Relaxed structures: Sc2CF2

The amount of Si in Sc2CF2 was varied, by putting it in place of one C atom in cells of 60, 40 and 20 atoms. In each cell the atoms and the lattice relaxed.

Sc2CF2 (P-3m1), relaxed in HSE06+D3 (VASP):
{"group": "P-3m1", "cell": {"a": 3.281, "c": 6.767}, "sites": [["C", "1a", 0, 0, 0], ["F", "2d", "1/3", "2/3", 0.6505], ["Sc", "2d", "1/3", "2/3", 0.1852]]}

Sc2CF2 (P-3m1), relaxed in rVV10 (our DFT code):
{"group": "P-3m1", "cell": {"a": 3.32, "c": 6.614}, "sites": [["C", "1a", 0, 0, 0], ["F", "2d", "1/3", "2/3", 0.6413], ["Sc", "2d", "1/3", "2/3", 0.1916]]}

Sc2CF2 (P-3m1), relaxed in LDA (Quantum ESPRESSO):
{"group": "P-3m1", "cell": {"a": 3.253, "c": 6.313}, "sites": [["C", "1a", 0, 0, 0], ["F", "2d", "1/3", "2/3", 0.6354], ["Sc", "2d", "1/3", "2/3", 0.1974]]}

Sc2CF2 (P-3m1), relaxed in r2SCAN+D3(BJ)-ATM (our DFT code):
{"group": "P-3m1", "cell": {"a": 3.294, "c": 6.525}, "sites": [["C", "1a", 0, 0, 0], ["F", "2d", "1/3", "2/3", 0.6404], ["Sc", "2d", "1/3", "2/3", 0.1928]]}

Si substituting for C in Sc2CF2 (P-3m1), 8.33% Si, relaxed in HSE06+D3 (VASP):
{"group": "R-3", "cell": {"a": 11.497, "c": 20.006}, "sites": [["C", "6c", 0, 0, 0.3307], ["C", "9e", 0, 0.5, 0], ["C", "18f", 0.0032, 0.502, 0.3343], ["F", "18f", 0.0002, 0.8268, 0.8803], ["F", "18f", 0.0005, 0.1689, 0.7863], ["F", "18f", 0.0008, 0.8362, 0.5507], ["F", "18f", 0.0041, 0.6602, 0.1188], ["Sc", "18f", 0.0001, 0.1789, 0.9308], ["Sc", "18f", 0.0005, 0.6659, 0.2716], ["Sc", "18f", 0.0011, 0.8362, 0.3942], ["Sc", "18f", 0.0015, 0.1665, 0.2697], ["Si", "3a", 0, 0, 0]]}

Si substituting for C in Sc2CF2 (P-3m1), 8.33% Si, relaxed in rVV10 (our DFT code):
{"group": "R-3", "cell": {"a": 11.661, "c": 19.44}, "sites": [["C", "6c", 0, 0, 0.3285], ["C", "9e", 0, 0.5, 0], ["C", "18f", 0.0032, 0.5023, 0.3351], ["F", "18f", 0.0001, 0.8268, 0.8767], ["F", "18f", 0.0005, 0.1708, 0.7912], ["F", "18f", 0.0009, 0.8378, 0.5482], ["F", "18f", 0.0057, 0.6798, 0.4552], ["Sc", "18f", 0.0006, 0.179, 0.9277], ["Sc", "18f", 0.001, 0.8366, 0.3953], ["Sc", "18f", 0.0011, 0.669, 0.6028], ["Sc", "18f", 0.0016, 0.167, 0.266], ["Si", "3a", 0, 0, 0]]}

Si substituting for C in Sc2CF2 (P-3m1), 8.33% Si, relaxed in r2SCAN+D3(BJ) (our DFT code):
{"group": "R-3", "cell": {"a": 11.61, "c": 18.824}, "sites": [["C", "6c", 0, 0, 0.3265], ["C", "9e", 0, 0.5, 0], ["C", "18f", 0.0033, 0.5025, 0.3358], ["F", "18f", 0.0001, 0.8264, 0.8741], ["F", "18f", 0.0004, 0.1726, 0.7938], ["F", "18f", 0.001, 0.8394, 0.5476], ["F", "18f", 0.0048, 0.6817, 0.4566], ["Sc", "18f", 0.0007, 0.1794, 0.9261], ["Sc", "18f", 0.001, 0.8371, 0.3955], ["Sc", "18f", 0.0015, 0.6702, 0.6013], ["Sc", "18f", 0.0018, 0.1676, 0.2632], ["Si", "3a", 0, 0, 0]]}

Si substituting for C in Sc2CF2 (P-3m1), 8.33% Si, relaxed in r2SCAN+D3(BJ)-ATM (our DFT code):
{"group": "R-3", "cell": {"a": 11.611, "c": 18.917}, "sites": [["C", "6c", 0, 0, 0.3267], ["C", "9e", 0, 0.5, 0], ["C", "18f", 0.0033, 0.5025, 0.3358], ["F", "18f", 0, 0.8263, 0.8745], ["F", "18f", 0.0004, 0.1724, 0.7934], ["F", "18f", 0.001, 0.8392, 0.5479], ["F", "18f", 0.0049, 0.6815, 0.4563], ["Sc", "18f", 0.0007, 0.1794, 0.9263], ["Sc", "18f", 0.001, 0.8371, 0.3954], ["Sc", "18f", 0.0015, 0.67, 0.6016], ["Sc", "18f", 0.0018, 0.1675, 0.2636], ["Si", "3a", 0, 0, 0]]}

Si substituting for C in Sc2CF2 (P-3m1), 12.5% Si, relaxed in HSE06+D3 (VASP):
{"group": "C2/m", "cell": {"a": 11.576, "b": 13.352, "c": 8.78, "beta": 131.23}, "sites": [["C", "2b", 0, 0.5, 0], ["C", "4g", 0, 0.2519, 0], ["C", "8j", 0.2473, 0.3749, 0.9996], ["F", "4i", 0.148, 0.5, 0.6401], ["F", "4i", 0.1579, 0, 0.6347], ["F", "8j", 0.0947, 0.1305, 0.3591], ["F", "8j", 0.0955, 0.3736, 0.3595], ["F", "8j", 0.1507, 0.2446, 0.6438], ["Sc", "4i", 0.0729, 0.5, 0.8112], ["Sc", "4i", 0.0754, 0, 0.7931], ["Sc", "8j", 0.0722, 0.2485, 0.8151], ["Sc", "8j", 0.1748, 0.3754, 0.187], ["Sc", "8j", 0.1951, 0.1332, 0.2103], ["Si", "2a", 0, 0, 0]]}

Si substituting for C in Sc2CF2 (P-3m1), 12.5% Si, relaxed in rVV10 (our DFT code):
{"group": "C2/m", "cell": {"a": 11.74, "b": 13.542, "c": 8.714, "beta": 132.34}, "sites": [["C", "2b", 0, 0.5, 0], ["C", "4g", 0, 0.2522, 0], ["C", "8j", 0.247, 0.3751, 0.9994], ["F", "4i", 0.1446, 0.5, 0.6316], ["F", "4i", 0.1521, 0, 0.6233], ["F", "8j", 0.0989, 0.1306, 0.3671], ["F", "8j", 0.1009, 0.3731, 0.3712], ["F", "8j", 0.1464, 0.2446, 0.6363], ["Sc", "4i", 0.0698, 0.5, 0.8046], ["Sc", "4i", 0.0712, 0, 0.7854], ["Sc", "8j", 0.0695, 0.2486, 0.8093], ["Sc", "8j", 0.1783, 0.3753, 0.1938], ["Sc", "8j", 0.1991, 0.133, 0.2191], ["Si", "2a", 0, 0, 0]]}

Si substituting for C in Sc2CF2 (P-3m1), 12.5% Si, relaxed in r2SCAN+D3(BJ) (our DFT code):
{"group": "C2/m", "cell": {"a": 11.685, "b": 13.477, "c": 8.556, "beta": 133.03}, "sites": [["C", "2b", 0, 0.5, 0], ["C", "4g", 0, 0.2524, 0], ["C", "8j", 0.2468, 0.3753, 0.9991], ["F", "4i", 0.1426, 0.5, 0.6263], ["F", "4i", 0.1492, 0, 0.6181], ["F", "8j", 0.1013, 0.1309, 0.3721], ["F", "8j", 0.1035, 0.3726, 0.377], ["F", "8j", 0.1447, 0.2448, 0.6332], ["Sc", "4i", 0.0677, 0.5, 0.8], ["Sc", "4i", 0.0693, 0, 0.7818], ["Sc", "8j", 0.0677, 0.2484, 0.8057], ["Sc", "8j", 0.1804, 0.3752, 0.1977], ["Sc", "8j", 0.2012, 0.1331, 0.2236], ["Si", "2a", 0, 0, 0]]}

Si substituting for C in Sc2CF2 (P-3m1), 12.5% Si, relaxed in r2SCAN+D3(BJ)-ATM (our DFT code):
{"group": "C2/m", "cell": {"a": 11.682, "b": 13.474, "c": 8.585, "beta": 132.87}, "sites": [["C", "2b", 0, 0.5, 0], ["C", "4g", 0, 0.2523, 0], ["C", "8j", 0.2469, 0.3752, 0.9993], ["F", "4i", 0.143, 0.5, 0.6278], ["F", "4i", 0.15, 0, 0.6196], ["F", "8j", 0.1008, 0.1308, 0.3709], ["F", "8j", 0.1028, 0.3727, 0.3754], ["F", "8j", 0.1451, 0.2449, 0.6341], ["Sc", "4i", 0.0682, 0.5, 0.8012], ["Sc", "4i", 0.0697, 0, 0.7826], ["Sc", "8j", 0.0681, 0.2485, 0.8064], ["Sc", "8j", 0.1799, 0.3752, 0.1968], ["Sc", "8j", 0.2008, 0.133, 0.2224], ["Si", "2a", 0, 0, 0]]}

Si substituting for C in Sc2CF2 (P-3m1), 25% Si, relaxed in HSE06+D3 (VASP):
{"group": "P-3m1", "cell": {"a": 6.916, "c": 6.149}, "sites": [["C", "3e", 0, 0.5, 0], ["F", "2d", "1/3", "2/3", 0.374], ["F", "6i", 0.1734, 0.3469, 0.6174], ["Sc", "2d", "1/3", "2/3", 0.8049], ["Sc", "6i", 0.1758, 0.3515, 0.2187], ["Si", "1a", 0, 0, 0]]}

Si substituting for C in Sc2CF2 (P-3m1), 25% Si, relaxed in rVV10 (our DFT code):
{"group": "P-3m1", "cell": {"a": 6.977, "c": 6.183}, "sites": [["C", "3e", 0, 0.5, 0], ["F", "2d", "1/3", "2/3", 0.3765], ["F", "6i", 0.1728, 0.3456, 0.6175], ["Sc", "2d", "1/3", "2/3", 0.8041], ["Sc", "6i", 0.1756, 0.3511, 0.2205], ["Si", "1a", 0, 0, 0]]}

Si substituting for C in Sc2CF2 (P-3m1), 25% Si, relaxed in r2SCAN+D3(BJ) (our DFT code):
{"group": "P-3m1", "cell": {"a": 6.93, "c": 6.067}, "sites": [["C", "3e", 0, 0.5, 0], ["F", "2d", "1/3", "2/3", 0.6221], ["F", "6i", 0.1729, 0.3459, 0.3853], ["Sc", "2d", "1/3", "2/3", 0.1985], ["Sc", "6i", 0.1757, 0.3514, 0.7775], ["Si", "1a", 0, 0, 0]]}

Si substituting for C in Sc2CF2 (P-3m1), 25% Si, relaxed in LDA (Quantum ESPRESSO):
{"group": "P-3m1", "cell": {"a": 6.812, "c": 5.99}, "sites": [["C", "3e", 0, 0.5, 0], ["F", "2d", "1/3", "2/3", 0.6186], ["F", "6i", 0.172, 0.3441, 0.3842], ["Sc", "2d", "1/3", "2/3", 0.1991], ["Sc", "6i", 0.1757, 0.3513, 0.7758], ["Si", "1a", 0, 0, 0]]}

Si substituting for C in Sc2CF2 (P-3m1), 25% Si, relaxed in r2SCAN+D3(BJ)-ATM (our DFT code):
{"group": "P-3m1", "cell": {"a": 6.937, "c": 6.074}, "sites": [["C", "3e", 0, 0.5, 0], ["F", "2d", "1/3", "2/3", 0.6225], ["F", "6i", 0.173, 0.3461, 0.3854], ["Sc", "2d", "1/3", "2/3", 0.1984], ["Sc", "6i", 0.1757, 0.3514, 0.7775], ["Si", "1a", 0, 0, 0]]}
